Relaxed structures: TaCrMoC3

The amount of V in strained TaCrMoC3 was varied, by putting it in place of one Ta atom in cells of 54 and 24 atoms. In each cell the atoms and the lattice normal to the strained plane relaxed.

V substituting for Ta in TaCrMoC3 (P3m1), under +1% of biaxial strain in the (0001) plane, 11.1% V, spin-polarized, relaxed in PBE:
{"group": "R3m", "cell": {"a": 9.373, "c": 21.777}, "sites": [["C", "3a", 0, 0, 0.2723], ["C", "3a", 0, 0, 0.6052], ["C", "3a", 0, 0, 0.9407], ["C", "9b", 0.1088, 0.2175, 0.7223], ["C", "9b", 0.1102, 0.5551, 0.0543], ["C", "9b", 0.1108, 0.2216, 0.0547], ["C", "9b", 0.217, 0.1085, 0.8373], ["C", "9b", 0.2214, 0.4427, 0.8383], ["C", "9b", 0.2222, 0.4444, 0.1709], ["C", "18c", 0.0004, 0.3329, 0.6062], ["Cr", "9b", 0.1087, 0.2173, 0.8873], ["Cr", "9b", 0.1089, 0.5545, 0.8929], ["Cr", "9b", 0.1101, 0.555, 0.2249], ["Mo", "9b", 0.2179, 0.1089, 0.6649], ["Mo", "9b", 0.2217, 0.4433, 0.9959], ["Mo", "9b", 0.2217, 0.4435, 0.6622], ["Ta", "3a", 0, 0, 0.1157], ["Ta", "3a", 0, 0, 0.447], ["Ta", "18c", 0.0028, 0.3358, 0.4473], ["V", "3a", 0, 0, 0.7806]]}

V substituting for Ta in TaCrMoC3 (P3m1), under +1% of biaxial strain in the (0001) plane, 25% V, spin-polarized, relaxed in PBE:
{"group": "P3m1", "cell": {"a": 6.249, "c": 7.251}, "sites": [["C", "1a", 0, 0, 0.8541], ["C", "1b", "1/3", "2/3", 0.1501], ["C", "1c", "2/3", "1/3", 0.5054], ["C", "3d", 0.1659, 0.3318, 0.4984], ["C", "3d", 0.3277, 0.1638, 0.1562], ["C", "3d", 0.5015, 0.0031, 0.8446], ["Cr", "1c", "2/3", "1/3", 0.9671], ["Cr", "3d", 0.1621, 0.3242, 0.007], ["Mo", "1b", "1/3", "2/3", 0.6931], ["Mo", "3d", 0.3109, 0.1555, 0.6693], ["Ta", "3d", 0.5003, 0.0005, 0.3249], ["V", "1a", 0, 0, 0.329]]}
